Relaxed structures: Nb3WMo2Co7

In Nb3WMo2Co7, one Mo atom in 8 (8-fold site) was replaced by Ti, V or Ag. All runs used one cell of 52 atoms, in which the atoms and the lattice relaxed.

Nb3WMo2Co7 (R3m), relaxed in PBEsol:
{"group": "R3m", "cell": {"a": 4.746, "c": 25.443}, "sites": [["Co", "3a", 0, 0, 0.9998], ["Co", "9b", 0, 0.5, 0.591], ["Co", "9b", 0.0014, 0.5007, 0.4088], ["Mo", "3a", 0, 0, 0.4518], ["Mo", "3a", 0, 0, 0.5488], ["Nb", "3a", 0, 0, 0.1651], ["Nb", "3a", 0, 0, 0.3476], ["Nb", "3a", 0, 0, 0.8349], ["W", "3a", 0, 0, 0.6523]]}

Ti substituting for Mo (8-fold site) in Nb3WMo2Co7 (R3m), 1 in 8, relaxed in PBEsol:
{"group": "R3m", "cell": {"a": 9.494, "c": 25.439}, "sites": [["Co", "3a", 0, 0, 0.4997], ["Co", "9b", 0.0835, 0.167, 0.7581], ["Co", "9b", 0.0837, 0.1673, 0.5755], ["Co", "9b", 0.1661, 0.083, 0.2424], ["Co", "9b", 0.1668, 0.0834, 0.4242], ["Co", "9b", 0.169, 0.338, 0.833], ["Co", "18c", 0, 0.2508, 0.091], ["Co", "18c", 0.083, 0.4157, 0.5753], ["Mo", "3a", 0, 0, 0.951], ["Mo", "9b", 0.0001, 0.5001, 0.0489], ["Mo", "9b", 0.0002, 0.5001, 0.9518], ["Nb", "3a", 0, 0, 0.3349], ["Nb", "3a", 0, 0, 0.6654], ["Nb", "3a", 0, 0, 0.8485], ["Nb", "9b", 0.0008, 0.5004, 0.6649], ["Nb", "9b", 0.1669, 0.3338, 0.6682], ["Nb", "9b", 0.1677, 0.3354, 0.1806], ["Ti", "3a", 0, 0, 0.0492], ["W", "3a", 0, 0, 0.1545], ["W", "9b", 0.1676, 0.3353, 0.4855]]}

V substituting for Mo (8-fold site) in Nb3WMo2Co7 (R3m), 1 in 8, relaxed in PBEsol:
{"group": "R3m", "cell": {"a": 9.484, "c": 25.399}, "sites": [["Co", "3a", 0, 0, 0.5], ["Co", "9b", 0.0025, 0.5012, 0.5003], ["Co", "9b", 0.0828, 0.1655, 0.7577], ["Co", "9b", 0.0835, 0.167, 0.5755], ["Co", "9b", 0.1669, 0.0835, 0.2419], ["Co", "9b", 0.1674, 0.0837, 0.4244], ["Co", "18c", 0.0006, 0.2505, 0.0913], ["Co", "18c", 0.085, 0.4183, 0.5761], ["Mo", "3a", 0, 0, 0.047], ["Mo", "9b", 0.0001, 0.5, 0.0481], ["Mo", "9b", 0.0001, 0.5001, 0.9511], ["Nb", "3a", 0, 0, 0.1514], ["Nb", "3a", 0, 0, 0.3346], ["Nb", "3a", 0, 0, 0.6649], ["Nb", "9b", 0.0011, 0.5006, 0.6649], ["Nb", "9b", 0.1669, 0.3337, 0.4858], ["Nb", "9b", 0.1671, 0.3342, 0.6682], ["V", "3a", 0, 0, 0.9519], ["W", "3a", 0, 0, 0.8493], ["W", "9b", 0.0007, 0.5003, 0.8477]]}

Ag substituting for Mo (8-fold site) in Nb3WMo2Co7 (R3m), 1 in 8, spin-polarized, relaxed in PBEsol:
{"group": "R3m", "cell": {"a": 9.491, "c": 25.514}, "sites": [["Ag", "3a", 0, 0, 0.5493], ["Co", "3a", 0, 0, 0.9999], ["Co", "9b", 0.0834, 0.1667, 0.2576], ["Co", "9b", 0.0838, 0.1675, 0.0759], ["Co", "9b", 0.1659, 0.0829, 0.9241], ["Co", "9b", 0.1661, 0.083, 0.742], ["Co", "9b", 0.1681, 0.3361, 0.3335], ["Co", "18c", 0.0012, 0.256, 0.5924], ["Co", "18c", 0.0829, 0.4154, 0.0753], ["Mo", "3a", 0, 0, 0.4466], ["Mo", "9b", 0, 0.5, 0.4518], ["Mo", "9b", 0.0003, 0.5002, 0.5485], ["Nb", "3a", 0, 0, 0.1655], ["Nb", "3a", 0, 0, 0.346], ["Nb", "3a", 0, 0, 0.8346], ["Nb", "9b", 0.0012, 0.5006, 0.1649], ["Nb", "9b", 0.1678, 0.3356, 0.1686], ["Nb", "9b", 0.1686, 0.3373, 0.6812], ["W", "3a", 0, 0, 0.6544], ["W", "9b", 0.1679, 0.3358, 0.9844]]}
